Relaxed structures: La2O2Te

Biaxial strain was applied to La2O2Te in the (001) plane. Positive strain is tensile. The atoms and the rest of the lattice relaxed, so that the only stress is the imposed one.

La2O2Te (I4/mmm), relaxed in PBEsol (VASP):
{"group": "I4/mmm", "cell": {"a": 4.082, "c": 12.953}, "sites": [["La", "4e", 0, 0, 0.3419], ["O", "4d", 0, 0.5, 0.25], ["Te", "2a", 0, 0, 0]]}

La2O2Te (I4/mmm), +1.5% biaxial strain in the (001) plane, relaxed in PBEsol (VASP):
{"group": "I4/mmm", "cell": {"a": 4.143, "c": 12.794}, "sites": [["La", "4e", 0, 0, 0.3407], ["O", "4d", 0, 0.5, 0.25], ["Te", "2a", 0, 0, 0]]}

La2O2Te (I4/mmm), +3% biaxial strain in the (001) plane, relaxed in PBEsol (VASP):
{"group": "I4/mmm", "cell": {"a": 4.204, "c": 12.633}, "sites": [["La", "4e", 0, 0, 0.3392], ["O", "4d", 0, 0.5, 0.25], ["Te", "2a", 0, 0, 0]]}

La2O2Te (I4/mmm), +4.5% biaxial strain in the (001) plane, relaxed in PBEsol (VASP):
{"group": "I4/mmm", "cell": {"a": 4.266, "c": 12.468}, "sites": [["La", "4e", 0, 0, 0.3375], ["O", "4d", 0, 0.5, 0.25], ["Te", "2a", 0, 0, 0]]}

La2O2Te (I4/mmm), +4.5% biaxial strain in the (001) plane, other dimensions held, relaxed in PBEsol (VASP):
{"group": "I4/mmm", "cell": {"a": 4.266, "c": 12.953}, "sites": [["La", "4e", 0, 0, 0.3364], ["O", "4d", 0, 0.5, 0.25], ["Te", "2a", 0, 0, 0]]}
